Relaxed structures: ScInSi2O7

One point defect at a time was put into ScInSi2O7: O vacancy (site 1 of 4); O vacancy (site 2 of 4); O vacancy (site 4 of 4). The perfect cell has 33 atoms. Its lattice was held, and the atoms relaxed.

ScInSi2O7 (C2), relaxed in r2SCAN (VASP):
{"group": "C2", "cell": {"a": 6.598, "b": 8.584, "c": 4.705, "beta": 102.79}, "sites": [["In", "2a", 0, 0.3061, 0], ["O", "2b", 0, 0.0083, 0.5], ["O", "4c", 0.1085, 0.5013, 0.2819], ["O", "4c", 0.2289, 0.8422, 0.2179], ["O", "4c", 0.2409, 0.1548, 0.2133], ["Sc", "2a", 0, 0.6889, 0], ["Si", "4c", 0.2216, 0, 0.4092]]}

A neutral O vacancy (site 1 of 4) in ScInSi2O7 (C2), 33-atom cell, relaxed in r2SCAN (VASP):
32
Lattice="-5.5544 0 -4.5914 -4.3431 -4.2922 4.5863 -4.3431 4.2922 4.5863" pbc="T T T"
Si -4.579 -0.015 -2.759
O -6.157 -0.077 -2.457
Si -7.696 -0.086 -1.963
O -3.856 0.067 -1.313
O -7.955 -1.416 -1.058
O -7.918 1.266 -1.03
In -6.563 2.639 -0.059
Sc -6.618 -2.626 0.042
Sc -9.764 1.516 0.089
O -8.591 -2.987 0.942
O -5.219 1.398 1.016
O -8.568 2.922 0.97
O -5.75 -1.26 1.154
O -2.972 -0.098 1.222
O -9.316 0.008 1.327
Si -5.637 0.11 1.944
O -7.093 0.535 2.563
Si -8.655 0.133 2.821
O -11.315 0 3.252
O -4.738 0.051 3.312
O -5.699 -3.06 3.641
O -8.826 -1.266 3.631
O -9.051 1.464 3.703
In -7.214 2.618 4.155
Sc -7.649 -2.714 4.596
In -4.356 -1.686 4.556
O -6.313 -1.38 5.568
O -6.221 1.283 5.551
O -10.519 -0.004 5.874
Si -6.611 -0.035 6.457
O -8.165 -0.122 6.939
Si -9.755 -0.104 7.313

A neutral O vacancy (site 1 of 4) in ScInSi2O7 (C2), 33-atom cell, relaxed in PBEsol (VASP):
32
Lattice="-5.5326 0 -4.6068 -4.3232 -4.2911 4.5982 -4.3232 4.2911 4.5982" pbc="T T T"
Si -4.555 -0.017 -2.775
O -6.145 -0.087 -2.494
Si -7.688 -0.088 -1.976
O -3.843 0.077 -1.315
O -7.926 -1.432 -1.066
O -7.889 1.272 -1.034
In -6.535 2.64 -0.063
Sc -6.59 -2.615 0.042
Sc -9.716 1.504 0.098
O -8.545 -2.982 0.931
O -5.191 1.417 1.025
O -8.525 2.907 0.964
O -5.742 -1.262 1.157
O -2.994 -0.103 1.215
O -9.269 0.007 1.323
Si -5.601 0.113 1.95
O -7.057 0.544 2.596
Si -8.632 0.134 2.839
O -11.229 0.009 3.252
O -4.688 0.055 3.323
O -8.79 -1.278 3.649
O -5.69 -3.054 3.654
O -9.016 1.48 3.723
In -7.171 2.612 4.148
Sc -7.618 -2.717 4.606
In -4.339 -1.691 4.567
O -6.284 -1.393 5.577
O -6.176 1.287 5.56
O -10.486 0.009 5.879
Si -6.569 -0.036 6.472
O -8.125 -0.129 6.974
Si -9.727 -0.105 7.33

A neutral O vacancy (site 2 of 4) in ScInSi2O7 (C2), 33-atom cell, relaxed in r2SCAN (VASP):
32
Lattice="-5.5544 0 -4.5914 -4.3431 -4.2922 4.5863 -4.3431 4.2922 4.5863" pbc="T T T"
Si -4.91 -0.053 -2.603
O -6.285 -0.607 -1.848
Si -7.969 -0.16 -1.686
O -3.838 0.117 -1.373
O -7.891 1.282 -0.874
O -8.182 -1.547 -0.765
Sc -6.364 -2.468 -0.321
In -6.627 2.752 0.02
In -9.886 -2.125 0.528
O -5.174 -1.307 0.918
O -5.237 1.384 0.934
O -8.751 3.069 0.931
O -9.4 -0.028 1.274
O -2.731 0.033 1.288
Si -5.436 0.023 1.828
O -6.968 -0.045 2.346
Si -8.553 0 2.657
O -4.463 0.078 3.141
O -11.386 0.101 3.252
O -5.635 3.002 3.44
O -8.831 1.388 3.474
O -5.74 -2.903 3.59
O -8.911 -1.292 3.586
In -7.526 2.73 4.502
Sc -7.638 -2.631 4.556
Sc -4.329 1.596 4.555
O -6.236 1.334 5.484
O -6.382 -1.342 5.621
O -10.577 0.236 5.772
Si -6.634 0.049 6.423
O -8.199 0.162 6.772
Si -9.758 0.125 7.197

A neutral O vacancy (site 2 of 4) in ScInSi2O7 (C2), 33-atom cell, relaxed in PBEsol (VASP):
32
Lattice="-5.5326 0 -4.6068 -4.3232 -4.2911 4.5982 -4.3232 4.2911 4.5982" pbc="T T T"
Si -4.906 -0.062 -2.599
O -6.284 -0.621 -1.836
Si -7.995 -0.158 -1.684
O -3.815 0.118 -1.373
O -7.867 1.298 -0.87
O -8.162 -1.566 -0.753
Sc -6.347 -2.459 -0.329
In -6.593 2.758 0.012
In -9.843 -2.15 0.552
O -5.154 -1.319 0.917
O -5.201 1.396 0.929
O -8.724 3.062 0.93
O -9.361 -0.025 1.263
O -2.721 0.041 1.275
Si -5.393 0.027 1.823
O -6.917 -0.033 2.384
Si -8.519 0.004 2.662
O -4.392 0.081 3.138
O -11.322 0.11 3.257
O -5.602 2.987 3.445
O -8.804 1.402 3.478
O -5.716 -2.898 3.604
O -8.872 -1.303 3.59
In -7.49 2.729 4.509
Sc -7.599 -2.632 4.562
Sc -4.302 1.608 4.573
O -6.192 1.335 5.482
O -6.345 -1.358 5.632
O -10.551 0.246 5.778
Si -6.588 0.047 6.431
O -8.163 0.166 6.769
Si -9.724 0.124 7.21

A neutral O vacancy (site 4 of 4) in ScInSi2O7 (C2), 33-atom cell, relaxed in r2SCAN (VASP):
32
Lattice="-5.5544 0 -4.5914 -4.3431 -4.2922 4.5863 -4.3431 4.2922 4.5863" pbc="T T T"
Si -4.547 0.038 -2.687
O -6.07 0.238 -2.247
Si -7.628 0.114 -1.843
O -3.675 -0.013 -1.317
O -7.84 -1.283 -1
O -7.951 1.414 -0.908
Sc -6.614 -2.606 -0.099
Sc -9.888 1.605 0.002
In -6.559 2.801 0.248
O -8.451 -2.967 0.975
O -5.312 -1.38 0.99
O -5.194 1.282 0.951
O -8.706 2.961 1.049
O -9.472 -0.022 1.295
O -2.842 0.034 1.31
Si -5.549 -0.017 1.871
O -7.104 0.088 2.293
Si -8.663 -0.016 2.706
O -11.442 0.031 3.309
O -4.74 -0.021 3.287
O -5.697 -3.021 3.5
O -8.904 -1.349 3.606
O -9.024 1.307 3.618
O -5.648 2.887 3.585
Sc -7.629 -2.686 4.563
In -4.349 -1.707 4.568
In -7.629 2.614 4.616
O -6.314 -1.405 5.573
O -6.293 1.286 5.577
Si -6.638 -0.058 6.451
O -8.24 -0.062 6.717
Si -9.817 -0.105 7.161

A neutral O vacancy (site 4 of 4) in ScInSi2O7 (C2), 33-atom cell, relaxed in PBEsol (VASP):
32
Lattice="-5.5326 0 -4.6068 -4.3232 -4.2911 4.5982 -4.3232 4.2911 4.5982" pbc="T T T"
Si -4.521 0.038 -2.698
O -6.042 0.257 -2.235
Si -7.614 0.122 -1.846
O -3.617 -0.013 -1.333
O -7.809 -1.29 -1.003
O -7.93 1.43 -0.904
Sc -6.59 -2.603 -0.111
Sc -9.85 1.604 0.002
In -6.533 2.805 0.253
O -5.159 1.285 0.938
O -8.401 -2.963 0.968
O -5.286 -1.395 0.986
O -8.681 2.947 1.052
O -9.449 -0.022 1.292
O -2.839 0.038 1.305
Si -5.508 -0.019 1.869
O -7.07 0.092 2.298
Si -8.635 -0.019 2.713
O -11.386 0.038 3.317
O -4.693 -0.016 3.295
O -5.678 -3.011 3.518
O -8.867 -1.362 3.618
O -8.995 1.311 3.63
O -5.624 2.871 3.601
Sc -7.593 -2.683 4.571
In -4.327 -1.708 4.58
In -7.596 2.608 4.628
O -6.287 -1.419 5.584
O -6.256 1.29 5.586
Si -6.606 -0.061 6.465
O -8.217 -0.061 6.721
Si -9.8 -0.108 7.183
